Relaxed structures: RuNiSi2

Films of RuNiSi2 with (100) faces were cut to different thicknesses. Each has the bulk's composition, and bare surfaces. Indices refer to the conventional cell of the ordered crystal (Pmn21). The in-plane lattice was held at the bulk's, and all atoms relaxed.

RuNiSi2 (Pmn21), relaxed in r2SCAN:
{"group": "Pmn2_1", "cell": {"a": 3.033, "b": 5.421, "c": 6.197}, "sites": [["Ni", "2a", 0, 0.7512, 0.799], ["Ru", "2a", 0, 0.254, 0.6972], ["Si", "2a", 0, 0.4308, 0.0615], ["Si", "2a", 0, 0.9372, 0.4423]]}

RuNiSi2 (Pmn21), relaxed in PBEsol:
{"group": "Pmn2_1", "cell": {"a": 3.014, "b": 5.42, "c": 6.181}, "sites": [["Ni", "2a", 0, 0.7522, 0.8003], ["Ru", "2a", 0, 0.2549, 0.6969], ["Si", "2a", 0, 0.4311, 0.0609], ["Si", "2a", 0, 0.9392, 0.4419]]}

The (100) surface of RuNiSi2 (Pmn21), 4.5 Å film, relaxed in r2SCAN:
12
Lattice="5.4215 0 0 0 6.1976 0 0 0 16.013" pbc="T T F"
Si 5.026 0.204 6.577
Si 2.38 2.827 6.596
Ru 1.435 4.962 6.564
Ni 4.091 4.358 6.695
Ni 1.301 1.273 8.006
Ru 4.042 1.859 8.006
Si 0.355 3.477 8.006
Si 3.013 5.874 8.006
Ni 4.091 4.358 9.318
Si 5.026 0.204 9.436
Si 2.38 2.827 9.417
Ru 1.435 4.962 9.449

The (100) surface of RuNiSi2 (Pmn21), 4.5 Å film, relaxed in PBEsol:
12
Lattice="5.4199 0 0 0 6.1811 0 0 0 16.013" pbc="T T F"
Si 5.059 0.231 6.574
Si 2.374 2.811 6.568
Ru 1.427 4.937 6.557
Ni 4.095 4.348 6.669
Ni 1.294 1.267 8.006
Ru 4.02 1.851 8.006
Si 0.337 3.478 8.006
Si 3.004 5.837 8.006
Ni 4.095 4.348 9.344
Si 5.059 0.231 9.439
Si 2.374 2.811 9.445
Ru 1.427 4.937 9.456

The (100) surface of RuNiSi2 (Pmn21), 6.0 Å film, relaxed in r2SCAN:
16
Lattice="5.4215 0 0 0 6.1976 0 0 0 17.5194" pbc="T T F"
Si 5.032 0.206 6.61
Si 2.401 2.825 6.576
Ru 1.444 4.954 6.577
Ni 4.098 4.362 6.74
Ru 4.054 1.874 7.937
Si 0.365 3.454 7.94
Ni 1.324 1.26 7.96
Si 3.03 5.855 8.02
Si 2.391 2.756 9.499
Si 5.056 0.356 9.579
Ni 4.098 4.359 9.559
Ru 1.368 4.973 9.583
Ni 1.323 1.264 10.779
Ru 3.978 1.855 10.943
Si 0.389 3.305 10.91
Si 3.021 5.924 10.943

The (100) surface of RuNiSi2 (Pmn21), 6.0 Å film, relaxed in PBEsol:
16
Lattice="5.4199 0 0 0 6.1811 0 0 0 17.5194" pbc="T T F"
Si 5.04 0.21 6.619
Si 2.398 2.814 6.58
Ru 1.443 4.938 6.587
Ni 4.095 4.349 6.742
Ru 4.047 1.874 7.946
Ni 1.317 1.248 7.972
Si 0.354 3.449 7.953
Si 3.026 5.842 8.025
Si 2.394 2.752 9.494
Ni 4.103 4.339 9.548
Si 5.066 0.358 9.566
Ru 1.373 4.965 9.573
Ni 1.325 1.259 10.778
Ru 3.977 1.847 10.933
Si 0.38 3.3 10.901
Si 3.022 5.904 10.94

The (100) surface of RuNiSi2 (Pmn21), 7.5 Å film, relaxed in r2SCAN:
20
Lattice="5.4215 0 0 0 6.1976 0 0 0 19.0259" pbc="T T F"
Si 5.034 0.212 6.607
Si 2.394 2.83 6.551
Ru 1.435 4.954 6.582
Ni 4.1 4.359 6.734
Ni 1.317 1.261 7.956
Ru 4.034 1.876 7.975
Si 0.358 3.447 7.951
Si 3.03 5.854 8.008
Si 5.076 0.35 9.513
Si 2.317 2.723 9.513
Ni 4.088 4.334 9.513
Ru 1.375 4.98 9.513
Si 3.03 5.854 11.017
Ni 1.317 1.261 11.07
Ru 4.034 1.876 11.05
Si 0.358 3.447 11.075
Ni 4.1 4.359 12.292
Si 5.034 0.212 12.419
Ru 1.435 4.954 12.444
Si 2.394 2.83 12.475

The (100) surface of RuNiSi2 (Pmn21), 7.5 Å film, relaxed in PBEsol:
20
Lattice="5.4199 0 0 0 6.1811 0 0 0 19.0259" pbc="T T F"
Si 5.042 0.218 6.616
Si 2.393 2.819 6.556
Ru 1.434 4.939 6.595
Ni 4.098 4.347 6.74
Ni 1.311 1.249 7.964
Ru 4.029 1.876 7.99
Si 0.349 3.44 7.965
Si 3.028 5.841 8.017
Si 5.086 0.353 9.513
Si 2.319 2.717 9.513
Ni 4.092 4.316 9.513
Ru 1.378 4.967 9.513
Ru 4.029 1.876 11.035
Si 3.028 5.841 11.009
Ni 1.311 1.249 11.062
Si 0.349 3.44 11.061
Ni 4.098 4.347 12.286
Si 5.042 0.218 12.41
Ru 1.434 4.939 12.431
Si 2.393 2.819 12.47

The (100) surface of RuNiSi2 (Pmn21), 9.0 Å film, relaxed in r2SCAN:
24
Lattice="5.4215 0 0 0 6.1976 0 0 0 20.5324" pbc="T T F"
Si 5.036 0.215 6.599
Si 2.405 2.836 6.551
Ru 1.442 4.966 6.571
Ni 4.111 4.355 6.724
Ni 1.333 1.263 7.943
Si 0.368 3.452 7.936
Ru 4.044 1.873 7.974
Si 3.038 5.849 7.994
Si 5.09 0.349 9.519
Si 2.328 2.718 9.504
Ni 4.087 4.337 9.518
Ru 1.384 4.972 9.535
Ni 1.334 1.238 11.014
Ru 4.038 1.873 10.997
Si 0.332 3.448 11.014
Si 3.093 5.816 11.028
Si 2.384 2.75 12.538
Si 5.053 0.353 12.597
Ni 4.088 4.362 12.589
Ru 1.377 4.972 12.559
Ni 1.311 1.256 13.809
Si 0.386 3.314 13.933
Ru 3.98 1.867 13.961
Si 3.017 5.935 13.981

The (100) surface of RuNiSi2 (Pmn21), 9.0 Å film, relaxed in PBEsol:
24
Lattice="5.4199 0 0 0 6.1811 0 0 0 20.5324" pbc="T T F"
Si 5.041 0.222 6.612
Si 2.403 2.825 6.559
Ru 1.437 4.95 6.588
Ni 4.108 4.342 6.734
Ni 1.327 1.251 7.957
Ru 4.037 1.874 7.992
Si 0.359 3.446 7.957
Si 3.033 5.836 8.008
Si 5.098 0.35 9.52
Si 2.328 2.713 9.508
Ni 4.09 4.316 9.518
Ru 1.388 4.961 9.543
Ni 1.33 1.226 11.014
Ru 4.032 1.87 10.989
Si 0.322 3.44 11.012
Si 3.092 5.804 11.024
Si 2.387 2.745 12.525
Ru 1.382 4.964 12.54
Si 5.061 0.356 12.576
Ni 4.093 4.342 12.575
Ni 1.312 1.251 13.798
Ru 3.983 1.859 13.944
Si 0.379 3.313 13.92
Si 3.017 5.916 13.973
